Relaxed structures: FeCo2Ni2

Films of FeCo2Ni2 with (100) faces were cut to different thicknesses. Each has the bulk's composition, and bare surfaces. Indices refer to the conventional cell of the ordered crystal (C2/m). The in-plane lattice was held at the bulk's, and all atoms relaxed.

The (100) surface of FeCo2Ni2 (C2/m), 3.5 Å film, spin-polarized, relaxed in PBEsol:
5
Lattice="6.053 0 0 0 2.4596 0 0 0 15.8206" pbc="T T F"
Co 3.005 1.23 6.613
Ni 0.999 0 7.222
Fe 5.019 1.23 7.91
Ni 2.985 0 8.599
Co 0.98 1.23 9.207

The (100) surface of FeCo2Ni2 (C2/m), 7.1 Å film, spin-polarized, relaxed in PBEsol:
10
Lattice="6.053 0 0 0 2.4596 0 0 0 19.3679" pbc="T T F"
Co 2.974 1.23 6.608
Ni 1.008 0 7.278
Fe 5.026 1.23 7.779
Ni 3.022 0 8.628
Co 0.948 1.23 9.365
Co 5.028 0 10.002
Ni 2.955 1.23 10.739
Fe 0.951 0 11.589
Ni 4.969 1.23 12.089
Co 3.002 0 12.76

The (100) surface of FeCo2Ni2 (C2/m), 10.6 Å film, spin-polarized, relaxed in PBEsol:
15
Lattice="6.053 0 0 0 2.4596 0 0 0 22.9151" pbc="T T F"
Co 2.979 1.23 6.625
Ni 1.001 0 7.253
Fe 5.021 1.23 7.795
Ni 3.005 0 8.651
Co 0.95 1.23 9.329
Co 5.01 0 10.008
Ni 2.978 1.23 10.777
Fe 0.958 0 11.458
Ni 4.991 1.23 12.138
Co 2.959 0 12.907
Co 0.966 1.23 13.586
Ni 4.964 0 14.264
Fe 2.948 1.23 15.121
Ni 0.915 0 15.662
Co 4.99 1.23 16.29

The (100) surface of FeCo2Ni2 (C2/m), 14.2 Å film, spin-polarized, relaxed in PBEsol:
20
Lattice="6.053 0 0 0 2.4596 0 0 0 26.4623" pbc="T T F"
Co 2.985 1.23 6.624
Ni 1.005 0 7.256
Fe 5.027 1.23 7.8
Ni 3.009 0 8.647
Co 0.95 1.23 9.334
Co 5.009 0 10.018
Ni 2.978 1.23 10.763
Fe 0.958 0 11.465
Ni 4.985 1.23 12.156
Co 2.961 0 12.873
Co 0.948 1.23 13.59
Ni 4.976 0 14.306
Fe 2.951 1.23 14.998
Ni 0.93 0 15.7
Co 4.952 1.23 16.445
Co 2.958 0 17.128
Ni 0.899 1.23 17.816
Fe 4.935 0 18.662
Ni 2.903 1.23 19.206
Co 0.923 0 19.838
